Relaxed structures from a DFT study of P on O's site in HfO2 (Pca21)

They can include metastable forms and reference structures, such as a clean host or a free molecule. Learned potentials proposed many of the starting structures, and made any amorphous part.

A periodic cell (Hf64O127P, charge +5), relaxed in r2SCAN:
192
Lattice="0 10.0601 10.1175 0 10.0601 -10.1175 -10.4923 10.0601 0" pbc="T T T"
O -1.205 10.321 -8.856
O -3.889 14.883 -8.856
O -6.493 15.336 -8.836
O -1.915 12.911 -8.354
O -7.237 18.089 -8.216
Hf -0.225 8.866 -7.584
Hf -2.841 11.21 -7.563
Hf -5.437 13.932 -7.578
Hf -8.049 16.272 -7.575
O -1.416 10.256 -6.316
O -4.013 14.904 -6.312
O -6.657 15.277 -6.317
O -9.256 19.909 -6.337
O -6.587 20.212 -6.231
O -8.517 22.29 -5.999
O -0.708 7.9 -5.785
O -3.32 12.235 -5.758
O -5.951 12.925 -5.759
O -0.695 12.928 -5.837
O -3.347 17.294 -5.796
O -5.939 17.904 -5.753
O -8.569 17.243 -5.744
Hf -7.698 13.918 -5.054
Hf -10.326 16.259 -5.06
Hf -2.459 8.892 -5.04
Hf -5.089 11.246 -5.043
Hf -2.473 13.9 -4.997
Hf -5.069 16.235 -5.028
Hf -7.676 18.85 -4.952
Hf -10.399 21.253 -5.019
O -1.196 5.229 -3.795
O -3.839 9.885 -3.787
O -6.481 10.247 -3.796
O -1.211 10.257 -3.789
O -9.091 14.894 -3.797
O -3.829 14.891 -3.763
O -6.459 15.273 -3.779
O -1.201 15.251 -3.772
O -3.832 19.931 -3.782
O -9.089 19.957 -3.816
O -6.447 20.311 -3.758
O -9.725 22.352 -3.37
O -1.906 7.905 -3.252
O -1.899 12.887 -3.26
O -1.896 17.909 -3.285
O -4.558 12.237 -3.224
O -7.186 12.931 -3.203
O -9.773 17.278 -3.243
O -4.537 17.262 -3.229
O -7.154 17.948 -3.192
O -7.106 22.972 -3.203
Hf -0.177 3.859 -2.539
Hf -2.777 6.236 -2.523
Hf -5.423 8.906 -2.525
Hf -0.173 8.884 -2.512
Hf -8.042 11.229 -2.534
Hf -2.814 11.232 -2.507
Hf -5.428 13.916 -2.502
Hf -0.164 13.901 -2.51
Hf -8.055 16.256 -2.536
Hf -2.815 16.266 -2.495
Hf -5.394 18.946 -2.488
Hf -8.037 21.274 -2.507
O -1.399 5.216 -1.287
O -4.045 9.874 -1.257
O -6.672 10.258 -1.251
O -1.421 10.252 -1.27
O -9.273 14.907 -1.274
O -6.669 15.306 -1.261
O -1.419 15.283 -1.258
O -9.274 19.943 -1.277
O -9.289 24.978 -1.291
O -4.059 14.905 -1.234
O -4.022 19.939 -1.247
O -6.651 20.323 -1.245
O -8.59 22.317 -0.752
O -0.713 2.873 -0.662
O -3.34 7.212 -0.699
O -5.987 7.886 -0.712
O -0.716 7.902 -0.71
O -3.356 12.251 -0.71
O -6.027 12.923 -0.658
O -0.72 12.913 -0.738
O -8.587 17.256 -0.694
O -3.352 17.259 -0.694
O -5.949 17.954 -0.688
O -0.725 17.969 -0.718
O -3.351 22.311 -0.745
O -5.936 22.995 -0.673
O -8.576 27.315 -0.697
O -8.641 12.219 -0.632
Hf -10.408 11.146 -0.166
Hf -2.51 3.89 -0.067
Hf -7.759 13.966 -0.106
Hf -5.093 6.193 -0.011
Hf -7.693 8.859 -0.032
Hf -2.465 8.909 0.011
Hf -5.055 11.256 -0.009
Hf -2.451 13.931 0.01
Hf -10.332 16.303 -0.018
Hf -5.093 16.262 0.035
Hf -2.477 18.935 0.002
Hf -7.693 18.964 -0.005
Hf -10.323 21.302 0.011
Hf -5.082 21.294 0.032
Hf -7.713 23.978 0.026
Hf -10.339 26.327 0.002
O -1.379 5.356 1.203
O -9.159 10.002 1.215
O -3.831 9.902 1.279
O -6.406 10.225 1.267
O -1.21 10.269 1.256
O -9.188 14.826 1.268
O -3.836 14.909 1.289
O -6.519 15.14 1.294
O -1.219 15.298 1.269
O -9.083 19.921 1.261
O -3.84 19.92 1.279
O -6.462 20.301 1.278
O -9.099 24.982 1.256
O -4.579 7.196 1.79
O -4.65 12.255 1.834
O -1.938 12.934 1.812
O -9.797 17.215 1.841
O -4.566 17.237 1.843
O -7.151 17.933 1.801
O -1.939 17.982 1.81
O -9.784 22.3 1.805
O -4.532 22.289 1.836
O -7.163 22.989 1.816
O -9.787 27.36 1.801
O -1.943 7.939 1.852
O -7.555 12.864 2.005
Hf -0.56 4.042 2.489
Hf -2.881 6.274 2.524
Hf -0.177 8.914 2.517
Hf -2.791 11.257 2.542
Hf -0.169 13.922 2.538
Hf -8.01 16.328 2.519
Hf -2.771 16.272 2.53
Hf -5.411 18.958 2.548
Hf -8.043 21.298 2.542
Hf -5.341 8.841 2.581
Hf -7.866 10.758 2.554
Hf -5.309 13.989 2.615
P -8.856 13.171 2.869
O -8.934 14.547 3.665
O -1.381 5.297 3.815
O -4.018 9.887 3.811
O -1.406 10.274 3.776
O -3.978 14.915 3.815
O -6.552 15.342 3.842
O -1.398 15.295 3.796
O -9.272 19.91 3.789
O -4.038 19.945 3.8
O -6.664 20.307 3.8
O -9.274 24.973 3.781
O -3.335 12.254 4.345
O -5.957 12.908 4.347
O -8.608 17.143 4.339
O -3.321 17.285 4.335
O -0.691 7.954 4.374
O -0.695 12.931 4.354
O -5.965 17.967 4.354
O -8.576 22.287 4.355
Hf -2.459 8.916 5.052
Hf -5.036 11.233 5.103
Hf -2.42 13.931 5.081
Hf -5.015 16.325 5.08
Hf -7.699 18.943 5.058
Hf -10.315 21.295 5.057
Hf -10.382 16.418 5.231
Hf -7.479 14.027 5.268
O -1.233 10.26 6.311
O -3.802 14.926 6.339
O -9.038 14.979 6.257
O -9.09 19.925 6.31
O -6.377 15.292 6.391
O -4.523 12.241 6.867
O -1.911 12.931 6.894
O -9.785 17.288 6.929
O -4.526 17.296 6.882
O -7.171 17.943 6.869
O -9.806 22.261 6.92
Hf -0.208 8.909 7.567
Hf -2.811 11.25 7.579
Hf -8.016 16.281 7.643
Hf -5.352 13.897 7.669
O -1.415 10.251 8.823
O -9.282 19.897 8.814
O -4.014 14.924 8.859
O -6.651 15.271 8.873

A periodic cell (Hf32O63P, charge +7), relaxed in r2SCAN:
96
Lattice="10.4923 0 0 5.2462 -10.0601 0 5.2462 0 -10.1175" pbc="T T T"
Hf 10.658 -3.865 -10.093
Hf 13.288 -1.258 -10.068
O 9.279 -5.028 -8.858
O 14.556 -4.779 -8.866
O 14.38 -9.878 -8.813
O 17.221 -5.273 -8.818
O 11.918 -5.227 -8.848
O 11.823 -0.233 -8.835
O 4.951 -0.015 -8.739
O 16.382 -7.783 -8.467
O 6.072 -2.897 -8.454
O 8.615 -2.288 -8.492
O 8.895 -8.057 -8.416
O 13.827 -7.103 -8.392
O 11.277 -7.979 -8.288
O 11.183 -2.881 -8.308
O 13.888 -2.164 -8.272
Hf 10.468 -6.065 -7.594
Hf 15.55 -6.107 -7.628
Hf 7.735 -3.889 -7.591
Hf 12.934 -3.817 -7.578
P 10.04 -8.913 -7.497
Hf 17.698 -8.889 -7.464
Hf 10.186 -1.251 -7.548
Hf 5.177 -1.574 -7.334
Hf 13.245 -8.589 -7.221
O 8.889 -9.922 -6.724
O 11.26 -9.753 -6.637
O 9.862 -7.698 -6.323
O 11.696 -5.186 -6.305
O 6.435 -5.107 -6.293
O 9.065 -5.105 -6.344
O 14.335 -4.857 -6.308
O 11.468 -0.15 -6.188
O 8.87 -0.015 -6.185
O 14.818 -7.471 -6.092
O 6.876 -2.527 -6.085
O 9.567 -2.429 -5.899
O 17.47 -7.766 -5.803
O 12.322 -2.81 -5.823
O 12.333 -7.74 -5.626
O 4.379 -2.212 -5.643
Hf 7.931 -6.173 -5.007
Hf 13.334 -6.135 -4.984
Hf 5.403 -3.852 -5.005
Hf 10.671 -3.861 -5.01
Hf 13.172 -1.2 -4.977
Hf 15.8 -8.818 -4.816
Hf 8.064 -1.352 -4.847
Hf 10.685 -8.653 -4.663
O 9.327 -9.962 -3.914
O 6.714 -0.072 -3.9
O 6.682 -5.173 -3.774
O 11.938 -5.213 -3.78
O 9.258 -4.876 -3.795
O 14.573 -4.834 -3.764
O 8.957 -7.426 -3.667
O 11.967 -0.114 -3.663
O 14.609 -9.983 -3.63
O 14.087 -7.351 -3.444
O 6.167 -2.732 -3.42
O 6.171 -7.754 -3.266
O 11.271 -2.81 -3.331
O 8.723 -2.25 -3.181
O 3.367 -2.17 -3.239
O 11.42 -7.79 -3.051
Hf 5.148 -1.177 -2.605
Hf 7.828 -8.851 -2.522
Hf 5.122 -6.153 -2.5
Hf 10.357 -6.137 -2.493
Hf 7.744 -3.86 -2.463
Hf 12.985 -3.825 -2.531
Hf 13.077 -8.912 -2.437
Hf 10.445 -1.232 -2.377
O 9.189 -9.886 -1.331
O 6.474 -5.171 -1.251
O 11.752 -5.237 -1.255
O 9.135 -4.85 -1.276
O 3.839 -4.825 -1.262
O 6.537 -0.22 -1.321
O 14.391 -9.868 -1.089
O 1.329 -0.177 -1.084
O 9.716 -7.261 -0.868
O 7.15 -7.803 -0.811
O 4.48 -7.181 -0.828
O 12.377 -2.817 -0.83
O 4.584 -2.209 -0.84
O 12.433 -7.914 -0.683
O 7.162 -2.859 -0.696
O 9.763 -2.215 -0.698
Hf 5.45 -8.77 -0.167
Hf 10.667 -8.909 -0.077
Hf 13.236 -6.175 -0.095
Hf 2.964 -1.262 -0.114
Hf 8.08 -6.17 -0.017
Hf 10.697 -3.856 -0.028

A periodic cell (Hf64O127P, charge +7), relaxed in r2SCAN:
192
Lattice="0 10.0601 10.1175 0 10.0601 -10.1175 -10.4923 10.0601 0" pbc="T T T"
O -3.831 14.9 -8.845
O -6.493 15.305 -8.838
O -0.197 10.042 -8.744
O -1.516 12.037 -8.463
O -7.215 17.968 -8.365
Hf -5.503 13.97 -7.565
Hf -8.059 16.231 -7.635
P -0.363 11.211 -7.511
Hf -3.187 11.255 -7.484
Hf -0.078 8.479 -7.3
O -1.501 10.206 -6.747
O -9.651 20.429 -6.642
O -0.596 12.421 -6.335
O -4.109 14.919 -6.302
O -1.442 15.053 -6.348
O -6.737 15.302 -6.303
O -6.76 20.174 -6.21
O -8.87 17.607 -6.06
O -3.407 12.297 -5.78
O -5.998 12.93 -5.792
O -3.351 17.239 -5.759
O -6.042 17.866 -5.793
O -0.872 7.846 -5.608
O -8.652 22.418 -5.547
Hf -2.592 8.814 -4.959
Hf -5.19 11.277 -4.974
Hf -7.728 13.901 -5.048
Hf -2.598 13.982 -5.005
Hf -10.378 16.196 -5.002
Hf -5.12 16.262 -5.027
Hf -7.66 18.825 -4.891
Hf -10.362 21.512 -4.633
O -1.233 10.146 -3.902
O -9.077 20.039 -3.912
O -1.255 5.241 -3.791
O -3.871 9.922 -3.756
O -6.481 10.253 -3.757
O -9.118 14.908 -3.794
O -3.852 14.907 -3.763
O -6.485 15.266 -3.776
O -1.274 15.27 -3.797
O -3.83 19.931 -3.781
O -9.111 24.972 -3.771
O -6.436 20.258 -3.726
O -1.628 12.713 -3.626
O -4.469 12.318 -3.273
O -7.147 12.882 -3.279
O -9.732 17.322 -3.333
O -7.111 22.968 -3.274
O -1.978 7.902 -3.196
O -4.537 17.265 -3.248
O -7.136 17.893 -3.207
O -1.9 17.949 -3.249
O -9.693 22.354 -2.996
Hf -0.207 3.877 -2.555
Hf -2.852 6.223 -2.535
Hf -5.422 8.904 -2.531
Hf -0.197 8.856 -2.518
Hf -8.04 11.243 -2.51
Hf -2.817 11.239 -2.511
Hf -5.441 13.934 -2.493
Hf -0.199 13.996 -2.461
Hf -8.076 16.232 -2.481
Hf -2.809 16.296 -2.517
Hf -5.371 18.931 -2.463
Hf -7.954 21.294 -2.462
O -1.457 5.283 -1.285
O -4.038 9.896 -1.265
O -1.414 10.254 -1.315
O -9.328 14.932 -1.263
O -4.06 14.933 -1.256
O -6.675 15.297 -1.263
O -1.447 15.255 -1.269
O -9.268 19.917 -1.321
O -9.282 24.941 -1.259
O -6.649 10.257 -1.246
O -4.016 19.936 -1.248
O -6.634 20.3 -1.222
O -1.421 20.337 -1.138
O -0.782 2.956 -0.767
O -3.372 12.259 -0.778
O -0.769 12.897 -0.763
O -0.75 17.903 -0.751
O -3.364 22.336 -0.752
O -8.595 27.319 -0.757
O -3.392 7.219 -0.721
O -5.968 7.892 -0.729
O -0.735 7.897 -0.744
O -8.625 12.293 -0.742
O -5.998 12.92 -0.735
O -8.619 17.266 -0.708
O -3.349 17.293 -0.73
O -5.974 17.952 -0.694
O -5.978 22.956 -0.744
O -8.551 22.242 -0.638
Hf -10.361 11.373 -0.194
Hf -2.548 3.949 -0.136
Hf -7.615 8.815 -0.052
Hf -5.087 6.207 0.027
Hf -2.489 8.9 -0.008
Hf -5.122 11.239 0.017
Hf -2.485 13.897 0.036
Hf -7.699 13.963 -0.03
Hf -10.36 16.299 0.006
Hf -5.1 16.28 0.009
Hf -2.444 18.849 0.036
Hf -7.721 18.955 0.013
Hf -10.334 21.284 -0.009
Hf -5.094 21.28 -0.025
Hf -7.709 23.948 0.02
Hf -10.342 26.282 -0.03
O -1.259 5.042 1.242
O -1.267 10.234 1.248
O -3.923 9.851 1.269
O -6.63 10.311 1.33
O -9.091 14.894 1.273
O -3.863 14.912 1.267
O -6.476 15.345 1.263
O -1.223 15.268 1.264
O -9.122 19.91 1.261
O -3.803 19.935 1.274
O -6.45 20.318 1.296
O -9.1 24.934 1.266
O -9.73 27.306 1.644
O -7.175 13.034 1.743
O -4.555 22.419 1.717
O -4.59 7.19 1.849
O -1.937 7.829 1.755
O -4.57 12.25 1.767
O -1.953 12.909 1.825
O -9.836 17.216 1.835
O -4.524 17.295 1.794
O -1.844 17.94 1.84
O -7.208 17.964 1.822
O -9.834 22.277 1.806
O -7.188 22.985 1.839
O -9.663 12.156 1.852
Hf -0.06 4.023 2.507
Hf -5.494 8.883 2.543
Hf -0.214 8.891 2.527
Hf -2.849 11.222 2.537
Hf -0.201 13.893 2.547
Hf -5.412 13.965 2.48
Hf -2.826 16.242 2.531
Hf -8.089 21.293 2.543
Hf -2.851 6.23 2.563
Hf -8.044 16.302 2.556
Hf -5.494 18.906 2.559
Hf -7.724 11.574 2.929
O -4.113 9.855 3.808
O -1.469 10.232 3.809
O -9.323 14.931 3.823
O -4.076 14.885 3.797
O -6.664 15.243 3.805
O -1.449 15.287 3.801
O -9.347 19.923 3.822
O -6.733 20.315 3.832
O -9.307 25.054 3.796
O -4.147 19.956 3.863
O -6.176 12.68 4.088
O -0.774 7.829 4.293
O -3.413 12.241 4.325
O -3.397 17.264 4.305
O -6.021 17.927 4.326
O -8.638 22.312 4.342
O -0.742 12.925 4.365
O -8.602 17.256 4.365
Hf -2.473 8.878 5.083
Hf -5.069 11.193 5.111
Hf -2.498 13.899 5.063
Hf -10.341 16.322 5.119
Hf -5.104 16.264 5.055
Hf -7.747 18.953 5.087
Hf -10.361 21.295 5.09
Hf -7.69 14.016 5.159
O -3.868 14.911 6.327
O -6.458 15.289 6.348
O -1.22 10.245 6.382
O -9.094 19.937 6.388
O -4.535 12.238 6.841
O -4.54 17.319 6.804
O -1.941 12.93 6.868
O -9.798 17.274 6.873
O -7.169 17.958 6.893
O -9.814 22.283 6.931
Hf -0.175 8.877 7.636
Hf -2.804 11.24 7.605
Hf -5.423 13.905 7.611
Hf -8.027 16.282 7.618
O -4.052 14.921 8.855
O -6.655 15.281 8.873
O -9.263 19.923 8.999

A periodic cell (Hf32O63P, charge +7), relaxed in HSE06:
96
Lattice="10.4923 0 0 5.2462 -10.0601 0 5.2462 0 -10.1175" pbc="T T T"
Hf 10.661 -3.864 -10.096
Hf 13.295 -1.25 -10.074
O 11.912 -5.24 -8.858
O 9.265 -5.008 -8.85
O 14.549 -4.787 -8.863
O 14.389 -9.871 -8.813
O 17.214 -5.253 -8.806
O 11.828 -0.238 -8.83
O 4.974 -0.001 -8.754
O 16.413 -7.775 -8.462
O 8.592 -2.264 -8.486
O 8.913 -8.024 -8.437
O 13.836 -7.113 -8.391
O 6.054 -2.874 -8.439
O 11.293 -7.983 -8.292
O 11.176 -2.889 -8.328
O 13.886 -2.165 -8.294
Hf 10.451 -6.081 -7.609
Hf 15.555 -6.114 -7.614
Hf 7.729 -3.861 -7.575
Hf 12.935 -3.829 -7.603
Hf 10.197 -1.253 -7.553
P 10.052 -8.898 -7.529
Hf 17.722 -8.908 -7.441
Hf 5.134 -1.554 -7.298
Hf 13.239 -8.603 -7.217
O 8.947 -9.876 -6.778
O 11.278 -9.738 -6.663
O 9.875 -7.697 -6.338
O 11.694 -5.219 -6.304
O 6.435 -5.096 -6.28
O 9.064 -5.105 -6.334
O 14.332 -4.858 -6.303
O 11.455 -0.151 -6.174
O 8.873 -0.029 -6.186
O 14.807 -7.462 -6.079
O 6.831 -2.508 -6.08
O 12.281 -2.837 -5.914
O 9.528 -2.461 -5.942
O 17.459 -7.756 -5.804
O 12.336 -7.766 -5.604
O 4.307 -2.215 -5.617
Hf 7.92 -6.172 -5.003
Hf 13.322 -6.143 -4.99
Hf 10.658 -3.879 -5.05
Hf 5.393 -3.834 -4.996
Hf 8.063 -1.364 -4.851
Hf 15.801 -8.814 -4.826
Hf 13.043 -1.391 -4.762
Hf 10.645 -8.693 -4.686
O 9.281 -10.004 -3.907
O 6.698 -0.093 -3.897
O 6.679 -5.159 -3.771
O 11.912 -5.189 -3.766
O 9.267 -4.885 -3.789
O 14.558 -4.833 -3.757
O 8.954 -7.436 -3.674
O 14.585 -9.982 -3.639
O 11.931 -0.06 -3.63
O 11.443 -2.635 -3.527
O 14.068 -7.331 -3.42
O 6.208 -2.715 -3.423
O 6.166 -7.732 -3.274
O 8.807 -2.296 -3.227
O 11.394 -7.815 -3.072
O 3.443 -2.234 -3.14
Hf 5.176 -1.166 -2.586
Hf 13.066 -8.9 -2.454
Hf 7.837 -8.829 -2.516
Hf 5.126 -6.152 -2.5
Hf 10.357 -6.159 -2.494
Hf 7.756 -3.859 -2.463
Hf 12.984 -3.879 -2.49
Hf 10.448 -1.208 -2.384
O 9.202 -9.876 -1.328
O 6.49 -5.171 -1.254
O 9.151 -4.851 -1.274
O 6.559 -0.221 -1.305
O 11.757 -5.242 -1.243
O 3.843 -4.824 -1.243
O 14.407 -9.866 -1.112
O 1.342 -0.173 -1.082
O 9.715 -7.27 -0.867
O 12.348 -2.804 -0.855
O 7.155 -7.796 -0.814
O 4.488 -7.162 -0.814
O 4.604 -2.187 -0.799
O 12.435 -7.913 -0.698
O 7.171 -2.852 -0.709
O 9.759 -2.223 -0.733
Hf 5.452 -8.762 -0.172
Hf 10.673 -8.911 -0.057
Hf 13.237 -6.195 -0.062
Hf 2.965 -1.25 -0.112
Hf 8.09 -6.171 -0.019
Hf 10.693 -3.851 -0.006

A periodic cell (Hf32O63P, charge +6, net moment 1 μB), relaxed in HSE06:
96
Lattice="10.4923 0 0 5.2462 -10.0601 0 5.2462 0 -10.1175" pbc="T T T"
Hf 13.357 -6.188 -10.113
Hf 10.67 -3.841 -10.089
Hf 13.332 -1.214 -10.076
O 14.551 -4.798 -8.866
O 9.89 -9.973 -8.762
O 14.53 -9.868 -8.828
O 11.92 -5.241 -8.849
O 17.22 -5.245 -8.809
O 9.275 -4.985 -8.846
O 11.884 -0.229 -8.834
O 16.385 -7.732 -8.499
O 6.05 -2.865 -8.454
O 8.596 -2.272 -8.472
O 11.114 -7.959 -8.313
O 8.729 -7.861 -8.295
O 13.788 -7.135 -8.332
O 11.174 -2.894 -8.32
O 13.89 -2.176 -8.309
Hf 10.445 -6.052 -7.598
Hf 15.537 -6.111 -7.591
Hf 7.72 -3.864 -7.584
Hf 12.936 -3.825 -7.606
P 9.861 -8.828 -7.509
Hf 13.053 -8.805 -7.488
Hf 10.181 -1.262 -7.526
Hf 17.582 -8.884 -7.388
Hf 5.112 -1.522 -7.364
O 8.798 -9.815 -6.7
O 11.11 -9.705 -6.709
O 9.838 -7.638 -6.279
O 11.712 -5.21 -6.293
O 6.443 -5.109 -6.28
O 9.078 -5.054 -6.33
O 14.317 -4.815 -6.3
O 8.649 -0.126 -6.331
O 11.264 -0.065 -6.169
O 6.835 -2.543 -6.086
O 14.951 -7.309 -5.967
O 12.284 -2.779 -5.934
O 9.561 -2.449 -5.895
O 7.005 -7.764 -5.699
O 12.39 -7.834 -5.715
O 4.348 -2.185 -5.657
Hf 7.97 -6.162 -5.003
Hf 13.35 -6.218 -5.046
Hf 10.696 -3.874 -5.032
Hf 5.392 -3.845 -5.006
Hf 8.048 -1.391 -4.875
Hf 13.097 -1.36 -4.782
Hf 10.687 -8.683 -4.711
Hf 15.79 -8.681 -4.721
O 9.321 -9.994 -3.884
O 6.702 -0.107 -3.907
O 6.705 -5.172 -3.765
O 11.953 -5.203 -3.767
O 9.307 -4.885 -3.782
O 14.578 -4.873 -3.751
O 14.584 -10.017 -3.72
O 11.962 -0.044 -3.673
O 8.989 -7.429 -3.645
O 14.159 -7.414 -3.457
O 11.469 -2.658 -3.507
O 6.211 -2.732 -3.421
O 3.472 -2.261 -3.195
O 8.807 -2.311 -3.216
O 11.471 -7.783 -3.127
O 6.208 -7.738 -3.145
Hf 5.181 -1.19 -2.569
Hf 13.088 -8.937 -2.486
Hf 7.884 -8.844 -2.521
Hf 10.393 -6.163 -2.492
Hf 5.14 -6.146 -2.453
Hf 13.015 -3.901 -2.488
Hf 7.773 -3.866 -2.449
Hf 10.447 -1.22 -2.436
O 9.218 -9.888 -1.313
O 9.174 -4.861 -1.27
O 6.587 -0.236 -1.32
O 14.45 -9.878 -1.179
O 11.79 -5.265 -1.234
O 6.515 -5.179 -1.234
O 3.859 -4.867 -1.23
O 1.36 -0.217 -1.167
O 9.756 -7.276 -0.864
O 7.232 -7.848 -0.751
O 4.544 -7.196 -0.756
O 12.391 -2.829 -0.84
O 4.597 -2.192 -0.797
O 12.474 -7.938 -0.729
O 7.193 -2.845 -0.696
O 9.799 -2.214 -0.736
Hf 5.527 -8.839 -0.171
Hf 10.705 -8.931 -0.067
Hf 2.919 -1.209 -0.065
Hf 13.265 -6.248 -0.017
Hf 10.72 -3.862 -0.019

A periodic cell (Hf32O63P, charge +5), relaxed in HSE06:
96
Lattice="10.4923 0 0 5.2462 -10.0601 0 5.2462 0 -10.1175" pbc="T T T"
O 11.854 -5.268 -8.863
O 17.153 -5.231 -8.854
O 9.23 -4.83 -8.874
O 14.517 -4.757 -8.88
O 14.538 -9.864 -8.787
O 12.02 -0.155 -8.845
O 9.861 -9.804 -8.647
O 6.001 -2.855 -8.456
O 11.446 -7.961 -8.44
O 13.914 -7.085 -8.425
O 11.218 -2.866 -8.358
O 8.6 -2.164 -8.375
O 16.459 -7.854 -8.338
O 8.711 -7.321 -8.308
O 13.845 -2.165 -8.3
Hf 10.256 -6.057 -7.58
Hf 15.598 -6.113 -7.648
Hf 12.911 -3.901 -7.597
Hf 7.69 -3.817 -7.634
P 10.667 -8.983 -7.497
Hf 18.053 -8.841 -7.462
Hf 10.333 -1.245 -7.528
Hf 13.486 -8.624 -7.292
Hf 5.02 -1.604 -7.316
O 6.56 -0.056 -7.307
O 9.06 -4.78 -6.368
O 6.478 -5.179 -6.314
O 11.712 -5.23 -6.338
O 14.34 -4.921 -6.329
O 3.705 -0.028 -6.337
O 11.61 -0.165 -6.244
O 14.331 -10.019 -6.144
O 14.851 -7.454 -6.052
O 6.911 -2.614 -6.01
O 12.305 -7.917 -5.762
O 9.761 -7.003 -5.755
O 12.332 -2.863 -5.841
O 9.712 -2.29 -5.813
O 7.076 -7.857 -5.731
O 4.385 -2.329 -5.613
Hf 8.019 -6.158 -5.07
Hf 13.248 -6.214 -5.044
Hf 5.415 -3.945 -5
Hf 10.666 -3.897 -5.04
Hf 13.166 -1.235 -4.981
Hf 15.869 -8.917 -4.914
Hf 8.086 -1.318 -4.909
Hf 10.445 -8.633 -4.839
O 6.594 -0.14 -4.035
O 9.231 -9.918 -3.792
O 6.634 -5.26 -3.777
O 11.89 -5.253 -3.802
O 9.226 -4.856 -3.799
O 14.502 -4.879 -3.806
O 14.534 -9.953 -3.661
O 11.887 -0.199 -3.682
O 8.73 -7.352 -3.421
O 13.914 -7.294 -3.375
O 11.22 -2.87 -3.278
O 6.052 -2.841 -3.336
O 5.983 -7.915 -3.168
O 11.28 -7.863 -3.175
O 3.336 -2.186 -3.188
O 8.633 -2.224 -3.199
Hf 5.104 -1.185 -2.61
Hf 7.769 -8.898 -2.507
Hf 12.976 -8.929 -2.543
Hf 5.071 -6.196 -2.538
Hf 10.332 -6.179 -2.514
Hf 7.701 -3.906 -2.511
Hf 12.959 -3.877 -2.527
Hf 10.384 -1.235 -2.428
O 9.172 -9.875 -1.261
O 11.74 -5.254 -1.273
O 6.473 -5.222 -1.279
O 3.846 -4.855 -1.274
O 9.118 -4.854 -1.292
O 6.518 -0.242 -1.346
O 14.36 -9.863 -1.139
O 1.298 -0.235 -1.069
O 7.175 -7.841 -0.792
O 4.511 -7.157 -0.777
O 9.788 -7.222 -0.77
O 1.932 -2.868 -0.76
O 4.59 -2.198 -0.786
O 12.443 -7.919 -0.741
O 7.161 -2.899 -0.73
O 9.766 -2.199 -0.708
Hf 5.43 -8.776 -0.236
Hf 10.683 -3.875 -0.059
Hf 2.973 -1.274 -0.065
Hf 10.716 -8.891 -0.026
Hf 8.072 -6.173 -0.039
Hf 13.257 -6.221 -0.01
Hf 5.416 -3.903 -0.02
Hf 8.005 -1.274 -0.018

A periodic cell (Hf32O63P, charge +4, net moment 1 μB), relaxed in HSE06:
96
Lattice="10.4923 0 0 5.2462 -10.0601 0 5.2462 0 -10.1175" pbc="T T T"
Hf 15.864 -3.889 -10.102
O 6.552 -0.199 -8.962
O 14.646 -9.953 -8.921
O 19.783 -9.801 -8.853
O 11.798 -5.298 -8.876
O 9.121 -4.623 -8.885
O 11.946 -0.183 -8.858
O 17.112 -5.22 -8.833
O 14.454 -5 -8.837
O 16.39 -7.872 -8.323
O 8.647 -7.157 -8.334
O 5.871 -2.877 -8.289
O 11.16 -2.936 -8.322
O 13.791 -2.185 -8.329
O 13.452 -7.334 -8.155
O 8.431 -1.91 -8.139
Hf 13.143 -9.522 -7.656
Hf 18.183 -8.861 -7.592
Hf 10.044 -5.881 -7.56
Hf 12.938 -3.876 -7.597
Hf 7.602 -3.74 -7.585
Hf 4.999 -1.178 -7.591
Hf 15.652 -6.165 -7.507
Hf 10.454 -1.246 -7.543
P 12.035 -7.341 -7.426
O 9.076 -9.858 -6.335
O 6.465 -5.177 -6.317
O 11.725 -5.227 -6.314
O 14.346 -4.81 -6.314
O 9.023 -4.747 -6.277
O 6.484 -0.228 -6.349
O 11.748 -0.166 -6.332
O 14.437 -9.946 -6.248
O 12.435 -7.826 -5.973
O 7.15 -7.849 -5.804
O 9.8 -7.189 -5.835
O 15.022 -7.191 -5.766
O 12.403 -2.853 -5.832
O 4.532 -2.142 -5.773
O 7.148 -2.852 -5.735
O 9.826 -2.194 -5.744
Hf 13.272 -1.185 -5.056
Hf 10.575 -8.927 -5.044
Hf 15.937 -8.876 -5.027
Hf 8.035 -6.21 -5.006
Hf 13.383 -6.09 -4.953
Hf 5.422 -3.811 -5.032
Hf 10.693 -3.844 -4.994
Hf 8.074 -1.236 -4.984
O 9.267 -9.866 -3.803
O 14.519 -9.869 -3.781
O 6.655 -5.226 -3.793
O 11.937 -5.2 -3.759
O 9.307 -4.867 -3.78
O 14.543 -4.827 -3.771
O 6.638 -0.176 -3.836
O 11.908 -0.18 -3.812
O 11.233 -7.863 -3.353
O 13.849 -7.213 -3.27
O 5.967 -7.908 -3.211
O 8.587 -7.212 -3.236
O 5.966 -2.861 -3.229
O 11.23 -2.859 -3.242
O 3.329 -2.165 -3.24
O 8.593 -2.192 -3.235
Hf 12.938 -8.895 -2.565
Hf 10.332 -1.195 -2.553
Hf 7.709 -8.899 -2.519
Hf 5.087 -6.232 -2.509
Hf 10.345 -6.218 -2.52
Hf 7.705 -3.873 -2.54
Hf 12.958 -3.839 -2.483
Hf 5.083 -1.177 -2.54
O 9.101 -9.878 -1.283
O 14.337 -9.883 -1.295
O 6.495 -5.247 -1.287
O 3.857 -4.872 -1.267
O 9.09 -4.833 -1.269
O 1.241 -0.237 -1.323
O 6.488 -0.205 -1.294
O 11.695 -5.225 -1.247
O 12.399 -7.868 -0.773
O 4.541 -7.208 -0.686
O 9.733 -7.222 -0.702
O 1.908 -2.905 -0.666
O 7.154 -2.885 -0.715
O 4.516 -2.193 -0.73
O 9.796 -2.167 -0.714
O 7.111 -7.933 -0.633
Hf 5.334 -8.995 -0.162
Hf 7.999 -6.183 -0.106
Hf 5.416 -3.867 -0.054
Hf 2.799 -1.216 -0.088
Hf 10.711 -8.888 -0.041
Hf 13.248 -6.18 -0.022
Hf 8.033 -1.199 -0.022
